Relaxed structures: Sb10Te3

In Sb10Te3, every Te atom was replaced by S or Se. Each began in the structure of Sb10Te3, and the atoms and the lattice relaxed within its symmetry.

Sb10Te3 (R-3m), relaxed in PBE+D3(BJ) (VASP):
{"group": "R-3m", "cell": {"a": 4.315, "c": 73.533}, "sites": [["Sb", "6c", 0, 0, 0.0805], ["Sb", "6c", 0, 0, 0.152], ["Sb", "6c", 0, 0, 0.2318], ["Sb", "6c", 0, 0, 0.3071], ["Sb", "6c", 0, 0, 0.4644], ["Te", "3a", 0, 0, 0], ["Te", "6c", 0, 0, 0.3827]]}

Sb10Te3 (R-3m), relaxed in vdW-DF-C09 (SIESTA):
{"group": "R-3m", "cell": {"a": 4.359, "c": 74.597}, "sites": [["Sb", "6c", 0, 0, 0.0804], ["Sb", "6c", 0, 0, 0.1518], ["Sb", "6c", 0, 0, 0.2322], ["Sb", "6c", 0, 0, 0.3072], ["Sb", "6c", 0, 0, 0.4644], ["Te", "3a", 0, 0, 0], ["Te", "6c", 0, 0, 0.3824]]}

Sb10S3 (R-3m), unstable to distortion according to a learned potential, relaxed in vdW-DF-C09 (SIESTA):
{"group": "R-3m", "cell": {"a": 4.234, "c": 70.17}, "sites": [["S", "3a", 0, 0, 0], ["S", "6c", 0, 0, 0.3749], ["Sb", "6c", 0, 0, 0.0711], ["Sb", "6c", 0, 0, 0.1502], ["Sb", "6c", 0, 0, 0.2394], ["Sb", "6c", 0, 0, 0.3106], ["Sb", "6c", 0, 0, 0.4607]]}

Sb10Se3 (R-3m), relaxed in vdW-DF-C09 (SIESTA):
{"group": "R-3m", "cell": {"a": 4.278, "c": 72.46}, "sites": [["Sb", "6c", 0, 0, 0.0756], ["Sb", "6c", 0, 0, 0.151], ["Sb", "6c", 0, 0, 0.236], ["Sb", "6c", 0, 0, 0.3091], ["Sb", "6c", 0, 0, 0.4625], ["Se", "3a", 0, 0, 0], ["Se", "6c", 0, 0, 0.378]]}

Sb10Se3 (R-3m), held on the lattice of Sb10Te3, relaxed in PBE+D3(BJ) (VASP):
{"group": "R-3m", "cell": {"a": 4.315, "c": 73.536}, "sites": [["Sb", "6c", 0, 0, 0.0758], ["Sb", "6c", 0, 0, 0.1507], ["Sb", "6c", 0, 0, 0.2363], ["Sb", "6c", 0, 0, 0.3095], ["Sb", "6c", 0, 0, 0.4629], ["Se", "3a", 0, 0, 0], ["Se", "6c", 0, 0, 0.3769]]}

Sb10Se3 (R-3m), held on the lattice of Sb10Te3, relaxed in vdW-DF-C09 (SIESTA):
{"group": "R-3m", "cell": {"a": 4.358, "c": 74.635}, "sites": [["Sb", "6c", 0, 0, 0.0757], ["Sb", "6c", 0, 0, 0.1505], ["Sb", "6c", 0, 0, 0.2367], ["Sb", "6c", 0, 0, 0.3096], ["Sb", "6c", 0, 0, 0.4629], ["Se", "3a", 0, 0, 0], ["Se", "6c", 0, 0, 0.3767]]}
